Relaxed structures: Al3PAsSb

Superlattices of Al3PAsSb and Ga3PAsSb were built with (010) interfaces. Each has n planes of Al and then n of Ga, and n was varied. Indices refer to the conventional cell of the ordered crystal (Cm). Each stands free: its atoms and lattice relaxed, so the two kinds of layer share one in-plane lattice. The two pure crystals are given unstrained, in the same structure.

Al3Ga3P2As2Sb2 (Pm), 1 + 1 superlattice, relaxed in PBEsol (VASP):
{"group": "Pm", "cell": {"a": 5.737, "b": 4.07, "c": 12.211, "beta": 90.02}, "sites": [["Al", "1b", 0.4754, 0.5, 0.8242], ["Al", "1b", 0.4926, 0.5, 0.1805], ["Al", "1b", 0.533, 0.5, 0.4953], ["As", "1a", 0.2497, 0, 0.1688], ["As", "1b", 0.7497, 0.5, 0.6694], ["Ga", "1a", 0.0289, 0, 0.9953], ["Ga", "1a", 0.9785, 0, 0.3246], ["Ga", "1a", 0.9936, 0, 0.68], ["P", "1a", 0.251, 0, 0.8315], ["P", "1b", 0.7523, 0.5, 0.3311], ["Sb", "1a", 0.2469, 0, 0.4997], ["Sb", "1b", 0.7484, 0.5, 0.9995]]}

Al3Ga3P2As2Sb2 (Pc), 2 + 2 superlattice, relaxed in PBEsol (VASP):
{"group": "Pc", "cell": {"a": 5.738, "b": 8.138, "c": 13.487, "beta": 115.17}, "sites": [["Al", "2a", 0.3483, 0.126, 0.3239], ["Al", "2a", 0.6883, 0.1255, 0.6808], ["Al", "2a", 0.9611, 0.1245, 0.9954], ["As", "2a", 0.9184, 0.126, 0.1695], ["As", "2a", 0.9205, 0.3754, 0.6687], ["Ga", "2a", 0.3465, 0.377, 0.8248], ["Ga", "2a", 0.6859, 0.3765, 0.1797], ["Ga", "2a", 0.9676, 0.3755, 0.4953], ["P", "2a", 0.5773, 0.1262, 0.8311], ["P", "2a", 0.5821, 0.3758, 0.3316], ["Sb", "2a", 0.252, 0.3744, 0.9996], ["Sb", "2a", 0.2521, 0.1251, 0.4996]]}
